Fe10CoPd (C2/m)

This crystal was derived from Fe5Co (Cmmm) by replacing 50% of the Co by Pd in an ordered pattern.

We optimised the atoms and lattice with plane-wave r2SCAN in our DFT code, keeping the symmetry. For comparison we relaxed it with the hybrid HSE06 (our DFT code) and PBEsol (our DFT code).

Computing times, on virtual CPUs of a shared AMD EPYC server
Method | k-points | One run
r2SCAN (our DFT code) | 7×7×5 | 1.9 min on 2 CPUs
PBEsol (our DFT code) | 7×7×5 | 2.2 min on 1 CPU
TM (VASP) | 7×7×5 | not given
r2SCAN+rVV10 (our DFT code) | 7×7×5 | 1.8 min on 6 CPUs
HSE12s (our DFT code) | 7×7×5 | 7.1 min on 16 CPUs
HSE06 (our DFT code) | 7×7×5 | 1.8 min on 16 CPUs
PBEsol+DMFT (w2dynamics) | 8×8×6 | not given
One run is the wall time to compute the 12-atom cell from scratch, at fixed geometry with those k-points, plus any analysis of its bands, orbitals and charges, which differs between methods. DMFT's k-points and times are for primitive cells, which can have fewer atoms, and one run covers its bands and all the iterations of its loop.

r2SCAN tends to overstate a metal's moments. HSE06 tends to make a metal's bands too wide and its moments too large, so a GGA is often nearer to measurement. The spins were started parallel, and another order may lie lower.

The crystal is monoclinic (C2/m). Its primitive cell in extended XYZ format, in Å:
12
Lattice="4.1213 -0.002 2.8749 -4.1213 0.002 2.8749 2.0636 -6.1105 0" pbc="T T T"
Fe 0 0 0
Fe 0 0 2.875
Fe -2.061 -2.073 2.824
Fe 2.06 -2.075 2.926
Fe 0.003 -4.036 2.824
Fe 4.124 -4.038 2.926
Fe 2.075 -4.062 1.437
Fe 2.053 -4.082 4.312
Fe -0.011 -2.048 4.312
Fe 0.011 -2.028 1.437
Pd 2.061 -0.001 1.437
Co -2.061 0.001 1.437

Property | r2SCAN | HSE06 | PBEsol
Formation energy (eV/atom) | −0.054 | −0.142 | 0.044
Spin moment per atom (μB) | 2.49 | 2.64 | 2.26
Volume per atom (Å³) | 12.06 | 12.62 | 11.49
Bulk modulus (GPa) | 173 | n/a | 189

It has no band gap in r2SCAN, and the states at the Fermi level are mainly Fe d. It has none in HSE12s or HSE06 either. The hybrid HSE12s in our DFT code disagrees on the volume per atom, giving 13.83 Å³. Dynamical mean-field theory (PBEsol+DMFT in w2dynamics; U = 7.3 eV and J = 0.88 eV on Co d; U = 6.6 eV and J = 0.82 eV on Fe d; U = 5.1 eV and J = 0.7 eV on Pd d) describes the paramagnet at 600 K. Such results depend on U and J. The paramagnet is a bad metal, in which d electrons of Fe scatter too strongly to form quasiparticles, so it has no mass enhancement. It has unscreened d moments of up to 2.4 μB.

At 0 K, PBEsol finds no imaginary vibration at the zone centre. Its r2SCAN energy of mixing from Fe5Co and Fe5Pd in the Cmmm structure is +3 meV/atom.